Crystal record: LaAg6Si2 (P4/mmm)

This crystal was built from CaAg6Si2 (P4/mmm) by replacing Ca by La.

We optimised the atoms and lattice with plane-wave r2SCAN in our DFT code, keeping the symmetry. For comparison we relaxed it with the hybrid HSE06 (our DFT code), PBEsol (our DFT code) and the machine-learned potential PET-OMAD-S.

Computing times, on virtual CPUs of a shared AMD EPYC server
Method | k-points | One run
r2SCAN (our DFT code) | 7×7×4 | 39 s on 1 CPU
r2SCAN (VASP) | 7×7×4 | not given
PBEsol (our DFT code) | 7×7×4 | 21 s on 1 CPU
SCAN (VASP) | 7×7×4 | not given
SCAN+rVV10 (VASP) | 7×7×4 | not given
HSE06 (our DFT code) | 7×7×4 | 47 s on 6 CPUs
PET-OMAD-S | n/a | under 1 s on 1 CPU
One run is the wall time to compute the 9-atom cell from scratch, at fixed geometry with those k-points, plus any analysis of its bands, orbitals and charges, which differs between methods.

HSE06 tends to make a metal's bands too wide and its moments too large, so a GGA is often nearer to measurement. The density of states is a broadened average over interpolated bands, and can be 20% or more from the value at the Fermi level itself.

The crystal is tetragonal, P4/mmm (No. 123), with a = 4.303 Å, c = 9.105 Å. Its sites are Si 2h (1/2, 1/2, 0.128); La 1a (0, 0, 0); Ag 1b (0, 0, 1/2), 1d (1/2, 1/2, 1/2), 4i (0, 1/2, 0.288).

Property | Method and value
Formation energy (eV/atom) | r2SCAN gives −0.231, HSE06 gives −0.237, PBEsol gives −0.264, PET-OMAD-S gives −0.259
Volume per atom (Å³) | r2SCAN gives 18.73, HSE06 gives 18.95, PBEsol gives 18.05, PET-OMAD-S gives 18.02
Bulk modulus (GPa) | r2SCAN gives 97, HSE06 gives 89, PBEsol gives 110, PET-OMAD-S gives 100
Density of states at E_F (states/eV per atom) | r2SCAN gives 0.39, HSE06 gives 0.35, PBEsol gives 0.41
Shear modulus (GPa) | r2SCAN gives 32, PBEsol gives 40, PET-OMAD-S gives 34
Debye temperature from elasticity (K) | r2SCAN gives 249, PBEsol gives 273, PET-OMAD-S gives 252
Highest phonon at Γ (cm⁻¹) | HSE06 gives 406, PBEsol gives 412, PET-OMAD-S gives 400

It has no band gap in r2SCAN. It has none in HSE06 either. With 10×10×5 k-points in place of 7×7×4, r2SCAN gives a shear modulus of 36 GPa and a Debye temperature from elasticity of 263 K.

At 0 K, PBEsol finds no imaginary vibration at the zone centre.